Ca6ZnGa (I4/mmm)

The starting structure is a calculated one from the Alexandria database (agm005823366).

How was it computed?
r2SCAN: meta-GGA DFT (our DFT code), gave the structure
HSE06: hybrid DFT (our DFT code), at the r2SCAN geometry
PBEsol: plane-wave DFT (our DFT code), relaxed for itself
MACE-MPA-0: machine-learned potential, relaxed for itself

Computing times, on virtual CPUs of a shared AMD EPYC server
Method | k-points | One run
r2SCAN (our DFT code) | 8×8×8 | 80 s on 1 CPU
r2SCAN (VASP) | 8×8×8 | not given
PBEsol (our DFT code) | 8×8×8 | 52 s on 1 CPU
HSE06 (our DFT code) | 8×8×8 | 37 s on 16 CPUs
MACE-MPA-0 | n/a | under 1 s on 1 CPU
One run is the wall time to compute the 8-atom cell from scratch, at fixed geometry with those k-points, plus any analysis of its bands, orbitals and charges, which differs between methods.

HSE06 tends to make a metal's bands too wide and its moments too large, so a GGA is often nearer to measurement. The density of states is a broadened average over interpolated bands, and can be 20% or more from the value at the Fermi level itself.

Where are the atoms?
Tetragonal, I4/mmm (No. 139), with a = 5.296 Å, c = 18.972 Å
Ca 4e (0, 0, 0.2504), 8g (0, 1/2, 0.0919)
Zn 2a (0, 0, 0)
Ga 2b (0, 0, 1/2)

What is known of its stability?
At 0 K, PBEsol finds no imaginary vibration at the zone centre.

What does the calculation predict?
Property | Method and value
Formation energy (eV/atom) | r2SCAN gives −0.198, PBEsol gives −0.181, MACE-MPA-0 gives −0.194
Volume per atom (Å³) | r2SCAN gives 33.26, PBEsol gives 31.77, MACE-MPA-0 gives 33.27
Bulk modulus (GPa) | PBEsol gives 25, MACE-MPA-0 gives 22
Density of states at E_F (states/eV per atom) | r2SCAN gives 0.71, HSE06 gives 0.56, PBEsol gives 0.76
Shear modulus (GPa) | PBEsol gives 17, MACE-MPA-0 gives 15
Debye temperature from elasticity (K) | PBEsol gives 276, MACE-MPA-0 gives 261
Highest phonon at Γ (cm⁻¹) | PBEsol gives 184, MACE-MPA-0 gives 169

It has no band gap in r2SCAN. It has none in HSE06 either. r2SCAN+D4 in our DFT code has no result, as its dispersion term jumps near this geometry.